Relaxed structures: HfSn3Se8

Biaxial strain was applied to HfSn3Se8 in the (0001) plane. Positive strain is tensile. The atoms and the rest of the lattice relaxed, so that the only stress is the imposed one.

HfSn3Se8 (P-3m1), -1.2% biaxial strain in the (0001) plane, relaxed in PBE+D3(BJ) (VASP):
{"group": "P-3m1", "cell": {"a": 7.545, "c": 6.104}, "sites": [["Hf", "1a", 0, 0, 0], ["Se", "2d", "1/3", "2/3", 0.7385], ["Se", "6i", 0.1635, 0.327, 0.2656], ["Sn", "3e", 0, 0.5, 0]]}

HfSn3Se8 (P-3m1), -2.4% biaxial strain in the (0001) plane, relaxed in PBE+D3(BJ) (VASP):
{"group": "P-3m1", "cell": {"a": 7.454, "c": 6.167}, "sites": [["Hf", "1a", 0, 0, 0], ["Se", "2d", "1/3", "2/3", 0.7386], ["Se", "6i", 0.1635, 0.3271, 0.2659], ["Sn", "3e", 0, 0.5, 0]]}

HfSn3Se8 (P-3m1), -3.6% biaxial strain in the (0001) plane, relaxed in PBE+D3(BJ) (VASP):
{"group": "P-3m1", "cell": {"a": 7.362, "c": 6.223}, "sites": [["Hf", "1a", 0, 0, 0], ["Se", "2d", "1/3", "2/3", 0.7384], ["Se", "6i", 0.1635, 0.3271, 0.2664], ["Sn", "3e", 0, 0.5, 0]]}

HfSn3Se8 (P-3m1), -3.6% biaxial strain in the (0001) plane, other dimensions held, relaxed in PBE+D3(BJ) (VASP):
{"group": "P-3m1", "cell": {"a": 7.362, "c": 6.033}, "sites": [["Hf", "1a", 0, 0, 0], ["Se", "2d", "1/3", "2/3", 0.7317], ["Se", "6i", 0.1635, 0.327, 0.2736], ["Sn", "3e", 0, 0.5, 0]]}
